Relaxed structures: HfTiSe4

In HfTiSe4, one Se atom in 16 (site 3 of 4) was replaced by N or Sb. All runs used one cell of 24 atoms, in which the atoms and the lattice relaxed.

HfTiSe4 (Pc), relaxed in r2SCAN:
{"group": "Pc", "cell": {"a": 6.322, "b": 6.517, "c": 6.562, "beta": 99.08}, "sites": [["Hf", "2a", 0.289, 0.312, 0.7042], ["Se", "2a", 0.0721, 0.387, 0.324], ["Se", "2a", 0.4338, 0.0164, 0.9952], ["Se", "2a", 0.5775, 0.4811, 0.0112], ["Se", "2a", 0.9139, 0.1, 0.6681], ["Ti", "2a", 0.7137, 0.1863, 0.2973]]}

N substituting for Se (site 3 of 4) in HfTiSe4 (Pc), 1 in 16, relaxed in r2SCAN:
24
Lattice="5.1791 -0.0136 6.5037 -6.3173 6.505 0.0363 -6.2767 -6.4666 0.0309" pbc="T T T"
Se -9.168 0.047 0.229
Se -2.575 -0.298 0.454
Se -6.843 -2.582 1.131
Se -6.894 3.966 1.099
Ti -4.746 -1.141 1.409
Ti -5.165 5.8 1.58
Hf -1.826 1.781 1.955
Hf -8.475 2.038 1.961
N 0.028 0.62 2.282
Se -6.17 0.665 2.265
Se -4.05 3.355 3.045
Se -4.172 -3.068 3.126
Se -3.32 -0.031 3.5
Se -9.705 0.084 3.471
Ti 0.684 1.171 3.978
Se -1.073 -3.8 4.264
Se -1.136 2.686 4.407
Ti -5.227 1.313 4.642
Hf -2.785 4.516 5.115
Hf -2.717 -2.092 5.258
Se -0.365 -0.548 5.475
Se -6.801 -0.423 5.603
Se 1.879 2.575 6.243
Se 1.606 -3.365 6.363

N substituting for Se (site 3 of 4) in HfTiSe4 (Pc), 1 in 16, relaxed in PBEsol:
24
Lattice="5.1216 0.0149 6.3742 -6.1486 6.4437 -0.0146 -6.1776 -6.4723 -0.0213" pbc="T T T"
Se -8.919 0.125 0.067
Se -2.494 -0.184 0.285
Se -6.83 -2.447 1.218
Se -6.864 4.14 1.191
Ti -4.64 -1.188 1.318
Ti -4.932 5.74 1.436
Hf -1.723 1.771 1.937
Hf -8.272 2.043 1.854
Se -5.935 0.795 1.986
N 0.118 0.665 2.161
Se -3.964 3.33 2.932
Se -4.173 -3.067 3.098
Se -9.345 -0.032 3.21
Se -3.207 -0.119 3.293
Ti 0.78 1.101 3.887
Se -1.115 -3.934 4.291
Ti -5.081 1.321 4.429
Se -1.149 2.434 4.484
Hf -2.619 4.445 4.934
Hf -2.679 -2.068 5.146
Se -6.458 -0.69 5.249
Se -0.3 -0.706 5.231
Se 1.834 2.56 6.177
Se 1.541 -3.284 6.253

Sb substituting for Se (site 3 of 4) in HfTiSe4 (Pc), 1 in 16, relaxed in r2SCAN:
24
Lattice="5.2869 -0.0517 6.5352 -6.4578 6.5166 0.009 -6.3383 -6.3998 0.0151" pbc="T T T"
Se -9.084 0.189 0.025
Se -2.811 0.127 0.066
Se -7.003 -2.568 1.103
Se -7.042 4.102 1.177
Ti -4.798 -1.19 1.322
Ti -4.632 5.235 1.301
Hf -8.55 2.093 1.942
Hf -2.365 2.076 1.965
Sb 0.029 0.499 2.183
Se -6.243 0.663 2.198
Se -4.222 -3.167 3.148
Se -4.314 3.429 3.242
Se -3.382 -0.103 3.322
Se -9.737 0.044 3.349
Se -1.137 -3.896 4.382
Se -1.231 2.585 4.398
Ti -5.32 1.25 4.602
Ti 1.049 1.2 4.701
Hf -2.726 -2.047 5.183
Hf -2.75 4.505 5.206
Se -0.421 -0.616 5.467
Se -6.764 -0.487 5.514
Se 1.534 3.131 6.439
Se 1.691 -3.355 6.47

Sb substituting for Se (site 3 of 4) in HfTiSe4 (Pc), 1 in 16, relaxed in PBEsol:
24
Lattice="5.1997 -0.0715 6.5073 -6.3183 6.4392 -0.038 -6.1838 -6.3065 -0.0052" pbc="T T T"
Se -2.712 0.152 0.039
Se -6.876 -2.483 1.102
Se -6.884 4.139 1.167
Ti -4.467 5.174 1.238
Ti -4.662 -1.184 1.272
Hf -8.345 2.09 1.879
Hf -2.363 2.052 1.965
Sb 0.051 0.53 2.102
Se -6.055 0.705 2.101
Se -4.175 -3.14 3.112
Se -4.279 3.439 3.222
Se -3.244 -0.156 3.256
Se -9.456 0.046 3.264
Se -1.089 -3.9 4.389
Se -1.199 2.485 4.394
Ti -5.122 1.246 4.51
Ti 1.065 1.157 4.66
Hf -2.672 -2.057 5.137
Hf -2.667 4.442 5.142
Se -0.359 -0.676 5.381
Se -6.543 -0.507 5.4
Se 1.448 3.035 6.412
Se 1.654 -3.342 6.451
Se -3.614 0.163 6.45
